Relaxed structures: ScPb2NbO6

Biaxial strain was applied to ScPb2NbO6 in the (001) plane. Positive strain is tensile. Indices refer to the conventional cell of the ordered crystal (Amm2). The atoms and the rest of the lattice relaxed, so that the only stress is the imposed one.

ScPb2NbO6 (Amm2), relaxed in MS2 (VASP):
{"group": "Amm2", "cell": {"a": 8.036, "b": 5.834, "c": 5.944}, "sites": [["Nb", "2b", 0.5, 0, 0.4849], ["O", "4c", 0.2635, 0, 0.5606], ["O", "4d", 0, 0.2314, 0.7966], ["O", "4e", 0.5, 0.2477, 0.2898], ["Pb", "4c", 0.2249, 0, 0.9595], ["Sc", "2a", 0, 0, 0.5161]]}

ScPb2NbO6 (Amm2), -0.5% biaxial strain in the (001) plane, relaxed in r2SCAN (VASP):
{"group": "Amm2", "cell": {"a": 8.023, "b": 5.812, "c": 5.969}, "sites": [["Nb", "2b", 0.5, 0, 0.4867], ["O", "4c", 0.2631, 0, 0.5607], ["O", "4d", 0, 0.2323, 0.7974], ["O", "4e", 0.5, 0.2483, 0.2908], ["Pb", "4c", 0.2248, 0, 0.9579], ["Sc", "2a", 0, 0, 0.5136]]}

ScPb2NbO6 (Amm2), -0.5% biaxial strain in the (001) plane, relaxed in PBEsol (Quantum ESPRESSO):
{"group": "Amm2", "cell": {"a": 7.989, "b": 5.763, "c": 5.917}, "sites": [["Nb", "2b", 0.5, 0, 0.4884], ["O", "4c", 0.262, 0, 0.5599], ["O", "4d", 0, 0.233, 0.7963], ["O", "4e", 0.5, 0.2497, 0.7891], ["Pb", "4c", 0.2245, 0, 0.9605], ["Sc", "2a", 0, 0, 0.5139]]}

ScPb2NbO6 (Amm2), -0.5% biaxial strain in the (001) plane, relaxed in MS2 (VASP):
{"group": "Amm2", "cell": {"a": 7.996, "b": 5.804, "c": 5.968}, "sites": [["Nb", "2b", 0.5, 0, 0.4843], ["O", "4c", 0.2634, 0, 0.561], ["O", "4d", 0, 0.2322, 0.7964], ["O", "4e", 0.5, 0.2483, 0.2894], ["Pb", "4c", 0.2254, 0, 0.9595], ["Sc", "2a", 0, 0, 0.517]]}

ScPb2NbO6 (Amm2), -1% biaxial strain in the (001) plane, relaxed in r2SCAN (VASP):
{"group": "Amm2", "cell": {"a": 7.982, "b": 5.783, "c": 5.993}, "sites": [["Nb", "2b", 0.5, 0, 0.4864], ["O", "4c", 0.2629, 0, 0.5614], ["O", "4d", 0, 0.233, 0.7968], ["O", "4e", 0.5, 0.2489, 0.2907], ["Pb", "4c", 0.2252, 0, 0.958], ["Sc", "2a", 0, 0, 0.5139]]}

ScPb2NbO6 (Amm2), -1% biaxial strain in the (001) plane, relaxed in PBEsol (Quantum ESPRESSO):
{"group": "Amm2", "cell": {"a": 7.949, "b": 5.734, "c": 5.942}, "sites": [["Nb", "2b", 0.5, 0, 0.488], ["O", "4c", 0.2618, 0, 0.5607], ["O", "4d", 0, 0.2338, 0.7958], ["O", "4e", 0.5, 0.2492, 0.7889], ["Pb", "4c", 0.2249, 0, 0.9605], ["Sc", "2a", 0, 0, 0.5142]]}

ScPb2NbO6 (Amm2), -1% biaxial strain in the (001) plane, relaxed in MS2 (VASP):
{"group": "Amm2", "cell": {"a": 7.956, "b": 5.775, "c": 5.993}, "sites": [["Nb", "2b", 0.5, 0, 0.4838], ["O", "4c", 0.2633, 0, 0.5617], ["O", "4d", 0, 0.233, 0.796], ["O", "4e", 0.5, 0.2489, 0.2891], ["Pb", "4c", 0.2258, 0, 0.9595], ["Sc", "2a", 0, 0, 0.5176]]}

ScPb2NbO6 (Amm2), -1.5% biaxial strain in the (001) plane, relaxed in r2SCAN (VASP):
{"group": "Amm2", "cell": {"a": 7.942, "b": 5.754, "c": 6.018}, "sites": [["Nb", "2b", 0.5, 0, 0.4861], ["O", "4c", 0.2628, 0, 0.5621], ["O", "4d", 0, 0.2337, 0.7963], ["O", "4e", 0.5, 0.2494, 0.2905], ["Pb", "4c", 0.2255, 0, 0.958], ["Sc", "2a", 0, 0, 0.5142]]}

ScPb2NbO6 (Amm2), -1.5% biaxial strain in the (001) plane, relaxed in PBEsol (Quantum ESPRESSO):
{"group": "Amm2", "cell": {"a": 7.909, "b": 5.705, "c": 5.966}, "sites": [["Nb", "2b", 0.5, 0, 0.4877], ["O", "4c", 0.2617, 0, 0.5615], ["O", "4d", 0, 0.2345, 0.7951], ["O", "4e", 0.5, 0.2487, 0.7887], ["Pb", "4c", 0.2252, 0, 0.9606], ["Sc", "2a", 0, 0, 0.5145]]}

ScPb2NbO6 (Amm2), -1.5% biaxial strain in the (001) plane, relaxed in MS2 (VASP):
{"group": "Amm2", "cell": {"a": 7.916, "b": 5.746, "c": 6.019}, "sites": [["Nb", "2b", 0.5, 0, 0.4833], ["O", "4c", 0.2632, 0, 0.5624], ["O", "4d", 0, 0.2339, 0.7956], ["O", "4e", 0.5, 0.2494, 0.2887], ["Pb", "4c", 0.2263, 0, 0.9595], ["Sc", "2a", 0, 0, 0.5183]]}

ScPb2NbO6 (Amm2), -1.5% biaxial strain in the (001) plane, other dimensions held, relaxed in r2SCAN (VASP):
{"group": "Amm2", "cell": {"a": 7.942, "b": 5.754, "c": 5.947}, "sites": [["Nb", "2b", 0.5, 0, 0.4867], ["O", "4c", 0.2625, 0, 0.5608], ["O", "4d", 0, 0.2334, 0.7955], ["O", "4e", 0.5, 0.25, 0.2886], ["Pb", "4c", 0.2254, 0, 0.9617], ["Sc", "2a", 0, 0, 0.5141]]}

ScPb2NbO6 (Amm2), -1.5% biaxial strain in the (001) plane, other dimensions held, relaxed in PBEsol (Quantum ESPRESSO):
{"group": "Amm2", "cell": {"a": 7.909, "b": 5.705, "c": 5.894}, "sites": [["Nb", "2b", 0.5, 0, 0.4882], ["O", "4c", 0.2614, 0, 0.5601], ["O", "4d", 0, 0.2342, 0.7943], ["O", "4e", 0.5, 0.2481, 0.7868], ["Pb", "4c", 0.225, 0, 0.9646], ["Sc", "2a", 0, 0, 0.5143]]}

ScPb2NbO6 (Amm2), -1.5% biaxial strain in the (001) plane, other dimensions held, relaxed in MS2 (VASP):
{"group": "Amm2", "cell": {"a": 7.916, "b": 5.746, "c": 5.944}, "sites": [["Nb", "2b", 0.5, 0, 0.4842], ["O", "4c", 0.2629, 0, 0.5613], ["O", "4d", 0, 0.2334, 0.7944], ["O", "4e", 0.5, 0.2498, 0.7874], ["Pb", "4c", 0.226, 0, 0.9633], ["Sc", "2a", 0, 0, 0.5169]]}
